Relaxed structures: Al2O3

A uniaxial stress strained Al2O3 along [001]. Positive strain is tensile. The atoms and the rest of the lattice relaxed, so that the only stress is the imposed one.

Al2O3 (C2/m), -2.4% uniaxial strain along [001], relaxed in PBEsol (VASP):
{"group": "C2/m", "cell": {"a": 11.948, "b": 2.919, "c": 5.502, "beta": 103.26}, "sites": [["Al", "4i", 0.087, 0, 0.7928], ["Al", "4i", 0.1593, 0.5, 0.3161], ["O", "4i", 0.0022, 0.5, 0.7412], ["O", "4i", 0.161, 0, 0.1062], ["O", "4i", 0.174, 0, 0.5677]]}

Al2O3 (C2/m), -1.2% uniaxial strain along [001], relaxed in PBEsol (VASP):
{"group": "C2/m", "cell": {"a": 11.881, "b": 2.92, "c": 5.569, "beta": 103.69}, "sites": [["Al", "4i", 0.0889, 0, 0.7944], ["Al", "4i", 0.1586, 0.5, 0.3168], ["O", "4i", 0.0036, 0.5, 0.742], ["O", "4i", 0.1613, 0, 0.1081], ["O", "4i", 0.1737, 0, 0.5668]]}

Al2O3 (C2/m), +1.2% uniaxial strain along [001], relaxed in PBEsol (VASP):
{"group": "C2/m", "cell": {"a": 11.732, "b": 2.921, "c": 5.705, "beta": 104.45}, "sites": [["Al", "4i", 0.0931, 0, 0.7982], ["Al", "4i", 0.1575, 0.5, 0.3181], ["O", "4i", 0.0063, 0.5, 0.7447], ["O", "4i", 0.1625, 0, 0.1116], ["O", "4i", 0.1727, 0, 0.5644]]}

Al2O3 (C2/m), +2.4% uniaxial strain along [001], relaxed in PBEsol (VASP):
{"group": "C2/m", "cell": {"a": 11.647, "b": 2.921, "c": 5.772, "beta": 104.82}, "sites": [["Al", "4i", 0.0955, 0, 0.8002], ["Al", "4i", 0.157, 0.5, 0.3187], ["O", "4i", 0.0079, 0.5, 0.7467], ["O", "4i", 0.1637, 0, 0.1133], ["O", "4i", 0.172, 0, 0.5628]]}

Al2O3 (C2/m), +2.4% uniaxial strain along [001], other dimensions held, relaxed in PBEsol (VASP):
{"group": "C2/m", "cell": {"a": 11.826, "b": 2.921, "c": 5.772, "beta": 104.41}, "sites": [["Al", "4i", 0.0933, 0, 0.7988], ["Al", "4i", 0.1571, 0.5, 0.3186], ["O", "4i", 0.0067, 0.5, 0.7441], ["O", "4i", 0.1611, 0, 0.1116], ["O", "4i", 0.1731, 0, 0.5656]]}
